Relaxed structures: PbSe

One point defect at a time was put into PbSe: Se vacancy; Pb vacancy; Se-on-Pb antisite. The perfect cell has 36 atoms. Its lattice was held, and the atoms relaxed.

PbSe (P-3m1), relaxed in r2SCAN (our DFT code):
{"group": "P-3m1", "cell": {"a": 4.273, "c": 7.558}, "sites": [["Pb", "1a", 0, 0, 0], ["Pb", "1b", 0, 0, 0.5], ["Se", "2d", "1/3", "2/3", 0.2499]]}

PbSe (P-3m1), relaxed in PBEsol (our DFT code):
{"group": "P-3m1", "cell": {"a": 4.213, "c": 7.484}, "sites": [["Pb", "1a", 0, 0, 0], ["Pb", "1b", 0, 0, 0.5], ["Se", "2d", "1/3", "2/3", 0.2498]]}

PbSe (P-3m1), relaxed in LDA (VASP):
{"group": "P-3m1", "cell": {"a": 4.172, "c": 7.434}, "sites": [["Pb", "1a", 0, 0, 0], ["Pb", "1b", 0, 0, 0.5], ["Se", "2d", "1/3", "2/3", 0.2498]]}

PbSe (P-3m1), relaxed in rSCAN (VASP):
{"group": "P-3m1", "cell": {"a": 4.263, "c": 7.53}, "sites": [["Pb", "1a", 0, 0, 0], ["Pb", "1b", 0, 0, 0.5], ["Se", "2d", "1/3", "2/3", 0.2501]]}

A neutral Se vacancy in PbSe (P-3m1), 36-atom cell, relaxed in r2SCAN (our DFT code) (doubtful: the cells may differ in a second way, such as a distortion that only some of them made, so their differences needn't come from the stated change):
{"group": "R3m", "cell": {"a": 12.818, "c": 22.673}, "sites": [["Pb", "9b", 0.1021, 0.2043, 0.8904], ["Pb", "9b", 0.1068, 0.2136, 0.0559], ["Pb", "9b", 0.1081, 0.554, 0.0544], ["Pb", "9b", 0.1095, 0.5548, 0.8894], ["Pb", "9b", 0.11, 0.2201, 0.5562], ["Pb", "9b", 0.1107, 0.5554, 0.3897], ["Se", "3a", 0, 0, 0.2961], ["Se", "3a", 0, 0, 0.6339], ["Se", "9b", 0.2183, 0.4366, 0.124], ["Se", "9b", 0.221, 0.4421, 0.7997], ["Se", "9b", 0.2222, 0.1111, 0.7991], ["Se", "18c", 0.0068, 0.3357, 0.6289]]}

A neutral Se vacancy in PbSe (P-3m1), 36-atom cell, relaxed in PBEsol (our DFT code):
{"group": "R3m", "cell": {"a": 12.638, "c": 22.451}, "sites": [["Pb", "9b", 0.1038, 0.2076, 0.8869], ["Pb", "9b", 0.1068, 0.2135, 0.0538], ["Pb", "9b", 0.1085, 0.5542, 0.0508], ["Pb", "9b", 0.1094, 0.5547, 0.8866], ["Pb", "9b", 0.1105, 0.221, 0.5517], ["Pb", "9b", 0.111, 0.222, 0.7184], ["Se", "3a", 0, 0, 0.2986], ["Se", "3a", 0, 0, 0.6364], ["Se", "9b", 0.2185, 0.437, 0.1274], ["Se", "9b", 0.2195, 0.4389, 0.8046], ["Se", "9b", 0.2211, 0.4421, 0.4685], ["Se", "18c", 0.0083, 0.3371, 0.6331]]}

A neutral Se vacancy in PbSe (P-3m1), 36-atom cell, relaxed in LDA (VASP):
{"group": "R3m", "cell": {"a": 12.517, "c": 22.301}, "sites": [["Pb", "9b", 0.1034, 0.2068, 0.8871], ["Pb", "9b", 0.1058, 0.2116, 0.0533], ["Pb", "9b", 0.1084, 0.5542, 0.0501], ["Pb", "9b", 0.1087, 0.5544, 0.8863], ["Pb", "9b", 0.1099, 0.2199, 0.5509], ["Pb", "9b", 0.111, 0.222, 0.7184], ["Se", "3a", 0, 0, 0.2988], ["Se", "3a", 0, 0, 0.6368], ["Se", "9b", 0.2185, 0.437, 0.1278], ["Se", "9b", 0.2192, 0.4384, 0.8051], ["Se", "9b", 0.221, 0.4419, 0.4686], ["Se", "18c", 0.0085, 0.3374, 0.6335]]}

A neutral Se vacancy in PbSe (P-3m1), 36-atom cell, relaxed in rSCAN (VASP) (doubtful: the cells may differ in a second way, such as a distortion that only some of them made, so their differences needn't come from the stated change):
{"group": "R3m", "cell": {"a": 12.79, "c": 22.591}, "sites": [["Pb", "9b", 0.1029, 0.2059, 0.889], ["Pb", "9b", 0.1071, 0.2143, 0.0552], ["Pb", "9b", 0.1084, 0.5542, 0.0534], ["Pb", "9b", 0.1096, 0.5548, 0.8885], ["Pb", "9b", 0.1104, 0.2208, 0.555], ["Pb", "9b", 0.1108, 0.5554, 0.3881], ["Se", "3a", 0, 0, 0.297], ["Se", "3a", 0, 0, 0.6348], ["Se", "9b", 0.2184, 0.4369, 0.1253], ["Se", "9b", 0.2208, 0.4416, 0.8009], ["Se", "9b", 0.2219, 0.4438, 0.4666], ["Se", "18c", 0.0068, 0.3355, 0.6303]]}

A neutral Pb vacancy in PbSe (P-3m1), 36-atom cell, relaxed in r2SCAN (our DFT code):
{"group": "R-3m", "cell": {"a": 12.818, "c": 22.673}, "sites": [["Pb", "3a", 0, 0, 0], ["Pb", "6c", 0, 0, 0.1703], ["Pb", "6c", 0, 0, 0.3492], ["Pb", "18f", 0, 0.3367, 0], ["Pb", "18g", 0, 0.3338, 0.5], ["Se", "18h", 0.1038, 0.5519, 0.0792], ["Se", "18h", 0.109, 0.5545, 0.4183], ["Se", "18h", 0.1102, 0.2204, 0.0855]]}

A neutral Pb vacancy in PbSe (P-3m1), 36-atom cell, relaxed in PBEsol (our DFT code):
{"group": "R-3m", "cell": {"a": 12.638, "c": 22.451}, "sites": [["Pb", "3a", 0, 0, 0], ["Pb", "6c", 0, 0, 0.1697], ["Pb", "6c", 0, 0, 0.347], ["Pb", "18f", 0, 0.3366, 0], ["Pb", "18g", 0, 0.333, 0.5], ["Se", "18h", 0.104, 0.552, 0.0803], ["Se", "18h", 0.1101, 0.2203, 0.0853], ["Se", "18h", 0.111, 0.5555, 0.4175]]}

A neutral Pb vacancy in PbSe (P-3m1), 36-atom cell, relaxed in LDA (VASP):
{"group": "R-3m", "cell": {"a": 12.517, "c": 22.301}, "sites": [["Pb", "3a", 0, 0, 0], ["Pb", "6c", 0, 0, 0.1697], ["Pb", "6c", 0, 0, 0.3464], ["Pb", "18f", 0, 0.3364, 0], ["Pb", "18g", 0, 0.3327, 0.5], ["Se", "18h", 0.1042, 0.5521, 0.0812], ["Se", "18h", 0.11, 0.2201, 0.0852], ["Se", "18h", 0.1107, 0.2215, 0.7504]]}

A neutral Pb vacancy in PbSe (P-3m1), 36-atom cell, relaxed in rSCAN (VASP):
{"group": "R-3m", "cell": {"a": 12.79, "c": 22.591}, "sites": [["Pb", "3a", 0, 0, 0], ["Pb", "6c", 0, 0, 0.1701], ["Pb", "6c", 0, 0, 0.3484], ["Pb", "18f", 0, 0.3365, 0], ["Pb", "18g", 0, 0.3333, 0.5], ["Se", "18h", 0.1038, 0.5519, 0.0795], ["Se", "18h", 0.1095, 0.5547, 0.418], ["Se", "18h", 0.1102, 0.2205, 0.0853]]}

A neutral Se-on-Pb antisite in PbSe (P-3m1), 36-atom cell, relaxed in r2SCAN (our DFT code) (doubtful: the cell's symmetry or starting geometry may have kept it from a lower structure):
{"group": "R-3m", "cell": {"a": 12.818, "c": 22.673}, "sites": [["Pb", "3a", 0, 0, 0], ["Pb", "6c", 0, 0, 0.1687], ["Pb", "6c", 0, 0, 0.3423], ["Pb", "18f", 0, 0.333, 0], ["Pb", "18g", 0, 0.3343, 0.5], ["Se", "3b", 0, 0, 0.5], ["Se", "18h", 0.1091, 0.5546, 0.4177], ["Se", "18h", 0.1093, 0.5547, 0.0807], ["Se", "18h", 0.1105, 0.221, 0.085]]}

A neutral Se-on-Pb antisite in PbSe (P-3m1), 36-atom cell, relaxed in PBEsol (our DFT code) (doubtful: the cell's symmetry or starting geometry may have kept it from a lower structure):
{"group": "R-3m", "cell": {"a": 12.638, "c": 22.451}, "sites": [["Pb", "3a", 0, 0, 0], ["Pb", "6c", 0, 0, 0.1654], ["Pb", "6c", 0, 0, 0.3326], ["Pb", "18f", 0, 0.3365, 0], ["Pb", "18g", 0, 0.3315, 0.5], ["Se", "3b", 0, 0, 0.5], ["Se", "18h", 0.1057, 0.2115, 0.4213], ["Se", "18h", 0.1083, 0.5542, 0.7493], ["Se", "18h", 0.1103, 0.2207, 0.7492]]}

A neutral Se-on-Pb antisite in PbSe (P-3m1), 36-atom cell, relaxed in LDA (VASP) (doubtful: the cell's symmetry or starting geometry may have kept it from a lower structure):
{"group": "R-3m", "cell": {"a": 12.517, "c": 22.301}, "sites": [["Pb", "3a", 0, 0, 0], ["Pb", "6c", 0, 0, 0.1652], ["Pb", "6c", 0, 0, 0.3326], ["Pb", "18f", 0, 0.3367, 0], ["Pb", "18g", 0, 0.3319, 0.5], ["Se", "3b", 0, 0, 0.5], ["Se", "18h", 0.1058, 0.2117, 0.4211], ["Se", "18h", 0.1083, 0.5542, 0.7493], ["Se", "18h", 0.1104, 0.2208, 0.7493]]}

A neutral Se-on-Pb antisite in PbSe (P-3m1), 36-atom cell, relaxed in rSCAN (VASP) (doubtful: the cell's symmetry or starting geometry may have kept it from a lower structure):
{"group": "R-3m", "cell": {"a": 12.79, "c": 22.591}, "sites": [["Pb", "3a", 0, 0, 0], ["Pb", "6c", 0, 0, 0.1684], ["Pb", "6c", 0, 0, 0.3409], ["Pb", "18f", 0, 0.3333, 0], ["Pb", "18g", 0, 0.3337, 0.5], ["Se", "3b", 0, 0, 0.5], ["Se", "18h", 0.1099, 0.555, 0.0814], ["Se", "18h", 0.11, 0.555, 0.4173], ["Se", "18h", 0.1107, 0.2214, 0.0848]]}
